Computed properties of LaYAg2W4O16 (C2)

This crystal was modelled from LaAgW2O8 (C2/m; itself made from ErAgW2O8 by substitution) by replacing 50% of the La by Y in an ordered pattern.

How was it computed?
GPAW relaxed the cell in PBEsol, with GPAW's PBE PAW data sets, plane waves to 800 eV, Gaussian smearing of 0.02 eV. That geometry also served for the hybrid PBE0 (VASP). A copy was also relaxed with the machine-learned potential SevenNet-0.

Computing times, on virtual CPUs of a shared server
Method | k-points | One run
PBEsol (GPAW) | 3×3×4 | 7.1 min on 8 CPUs
r2SCAN (VASP) | 3×3×4 | not given
PBE0 (VASP) | 2×2×2 | not given
SevenNet-0 | n/a | under 1 s on 1 CPU
One run is the wall time to compute the 24-atom cell from scratch, at fixed geometry with those k-points, plus any analysis of its bands, orbitals and charges, which differs between methods.

Spin-orbit coupling is left out of the properties listed below, though the crystal holds W.

Where are the atoms?
The crystal is monoclinic, C2 (No. 5), with a = 10.019 Å, b = 10.913 Å, c = 7.241 Å, β = 127.8°. Its sites are O 4c (0.0209, 0.9994, 0.337), 4c (0.1701, 0.1344, 0.078), 4c (0.1801, 0.8807, 0.111), 4c (0.0570, 0.4991, 0.858), 4c (0.2221, 0.1197, 0.750), 4c (0.2730, 0.3759, 0.234), 4c (0.0585, 0.7390, 0.370), 4c (0.0447, 0.2627, 0.349); Ag 4c (0.1896, 0.4840, 0.513); Y 2a (0, 0.3045, 0); La 2a (0, 0.6976, 0); W 4c (0.2895, 0.5022, 0.024), 2b (0, 0.8392, 1/2), 2b (0, 0.1645, 1/2).

What does the calculation predict?
Band gap (eV): PBEsol gives 2.75, PBE0 gives 5.14
Formation energy (eV/atom): PBEsol gives −2.289
Volume per atom (Å³): PBEsol gives 13.03, SevenNet-0 gives 13.96
Bulk modulus (GPa): SevenNet-0 gives 75

In PBEsol the gap is indirect; the valence edge is mainly Ag d and O p; the conduction edge is mainly W d.

What is known of its stability?
At 0 K, SevenNet-0 finds no imaginary vibration at the zone centre. Its PBEsol energy of mixing from LaAgW2O8 and YAgW2O8 in the C2/m structure is +6 meV/atom.